Relaxed structures: CaRhSe3

Biaxial strain was applied to CaRhSe3 in the (001) plane. Positive strain is tensile. The atoms and the rest of the lattice relaxed, so that the only stress is the imposed one.

CaRhSe3 (Cmcm), -1% biaxial strain in the (001) plane, relaxed in r2SCAN (VASP):
{"group": "Cmcm", "cell": {"a": 3.738, "b": 11.55, "c": 9.599}, "sites": [["Ca", "4c", 0, 0.2248, 0.75], ["Rh", "4a", 0, 0, 0], ["Se", "4c", 0, 0.0641, 0.25], ["Se", "8f", 0, 0.3578, 0.0291]]}

CaRhSe3 (Cmcm), -1% biaxial strain in the (001) plane, relaxed in PBEsol (VASP):
{"group": "Cmcm", "cell": {"a": 3.714, "b": 11.272, "c": 9.504}, "sites": [["Ca", "4c", 0, 0.2171, 0.75], ["Rh", "4a", 0, 0, 0], ["Se", "4c", 0, 0.067, 0.25], ["Se", "8f", 0, 0.3556, 0.025]]}

CaRhSe3 (Cmcm), +1% biaxial strain in the (001) plane, relaxed in r2SCAN (VASP):
{"group": "Cmcm", "cell": {"a": 3.814, "b": 11.784, "c": 9.454}, "sites": [["Ca", "4c", 0, 0.2241, 0.75], ["Rh", "4a", 0, 0, 0], ["Se", "4c", 0, 0.0669, 0.25], ["Se", "8f", 0, 0.3611, 0.0292]]}

CaRhSe3 (Cmcm), +1% biaxial strain in the (001) plane, relaxed in PBEsol (VASP):
{"group": "Cmcm", "cell": {"a": 3.789, "b": 11.5, "c": 9.37}, "sites": [["Ca", "4c", 0, 0.2161, 0.75], ["Rh", "4a", 0, 0, 0], ["Se", "4c", 0, 0.0695, 0.25], ["Se", "8f", 0, 0.359, 0.0249]]}

CaRhSe3 (Cmcm), +2% biaxial strain in the (001) plane, relaxed in r2SCAN (VASP):
{"group": "Cmcm", "cell": {"a": 3.851, "b": 11.9, "c": 9.38}, "sites": [["Ca", "4c", 0, 0.2241, 0.75], ["Rh", "4a", 0, 0, 0], ["Se", "4c", 0, 0.0687, 0.25], ["Se", "8f", 0, 0.3631, 0.0298]]}

CaRhSe3 (Cmcm), +2% biaxial strain in the (001) plane, relaxed in PBEsol (VASP):
{"group": "Cmcm", "cell": {"a": 3.826, "b": 11.614, "c": 9.304}, "sites": [["Ca", "4c", 0, 0.216, 0.75], ["Rh", "4a", 0, 0, 0], ["Se", "4c", 0, 0.071, 0.25], ["Se", "8f", 0, 0.3608, 0.0253]]}

CaRhSe3 (Cmcm), +2% biaxial strain in the (001) plane, other dimensions held, relaxed in r2SCAN (VASP):
{"group": "Cmcm", "cell": {"a": 3.851, "b": 11.9, "c": 9.527}, "sites": [["Ca", "4c", 0, 0.2248, 0.75], ["Rh", "4a", 0, 0, 0], ["Se", "4c", 0, 0.0662, 0.25], ["Se", "8f", 0, 0.3625, 0.0292]]}

CaRhSe3 (Cmcm), +2% biaxial strain in the (001) plane, other dimensions held, relaxed in PBEsol (VASP):
{"group": "Cmcm", "cell": {"a": 3.826, "b": 11.614, "c": 9.437}, "sites": [["Ca", "4c", 0, 0.2165, 0.75], ["Rh", "4a", 0, 0, 0], ["Se", "4c", 0, 0.0686, 0.25], ["Se", "8f", 0, 0.3604, 0.0247]]}
